Li2TlAsBr6 (R-3)

This crystal was modelled from Li2TlAsI6 (R-3) by replacing I by Br.

How was it computed?
r2SCAN: meta-GGA DFT (our DFT code), gave the structure
G0W0@HSE06: many-body GW (VASP), at the r2SCAN geometry
PBEsol: plane-wave DFT (our DFT code), relaxed for itself

Computing times, on virtual CPUs of a shared AMD EPYC server
Method | k-points | One run
r2SCAN (our DFT code) | 4×4×4 | 43 s on 1 CPU
PBEsol (our DFT code) | 4×4×4 | 27 s on 1 CPU
r2SCAN+SOC (our DFT code) | 4×4×4 | 56 s on 2 CPUs
RS-DDH (our DFT code) | 2×2×2 | 54 s on 1 CPU
HSE06 (VASP) | 3×3×3 | not given
G0W0@HSE06 (VASP) | 2×2×2 | not given
evGW0@PBEsol (VASP) | 2×2×2 | not given
One run is the wall time to compute the 10-atom cell from scratch, at fixed geometry with those k-points, plus any analysis of its bands, orbitals and charges, which differs between methods. One run of RS-DDH (our DFT code) leaves out the run for its permittivity. Semilocal runs correct the energies, forces and stresses of HSE06 (VASP) for a coarse k-mesh, and a single run's time leaves them out.

The G0W0@HSE06 gap is rough, as its basis and k-mesh aren't fully converged. Spin-orbit coupling is left out of the properties listed below, though the crystal holds Tl. The formation energy's elemental references include the Br2 molecule.

Where are the atoms?
{"space_group": "R-3 (No. 148, hexagonal axes)", "abc_angstrom": [6.768, 6.768, 23.5], "angles": [90, 90, 120], "sites": [["Li", "6c", 0, 0, 0.1693], ["As", "3b", 0, 0, 0.5], ["Br", "18f", 0.0087, 0.3444, 0.1022], ["Tl", "3a", 0, 0, 0]]}

Li has 6 Br at 2.70 to 2.79 Å; Tl has 6 Br at 3.33 Å; As has 6 Br at 2.66 Å.

What is known of its stability?
At 0 K, r2SCAN finds no imaginary vibration at the zone centre.

What does the calculation predict?
Property | r2SCAN | G0W0@HSE06 | PBEsol
Band gap (eV) | 2.67 | 4.00 | 2.28
Formation energy (eV/atom) | −1.177 | n/a | −1.088
Volume per atom (Å³) | 31.07 | n/a | 29.75
Bulk modulus (GPa) | n/a | n/a | 16
Harmonic-mean electron mass (m_e) | 0.657 | n/a | 0.578
Harmonic-mean hole mass (m_e) | 0.62 | n/a | 0.53

In r2SCAN the gap is indirect; the valence edge is mainly Br p; the conduction edge is mainly As p and Br p. The self-consistent evGW0@PBEsol in the program VASP gives a band gap of 3.86 eV.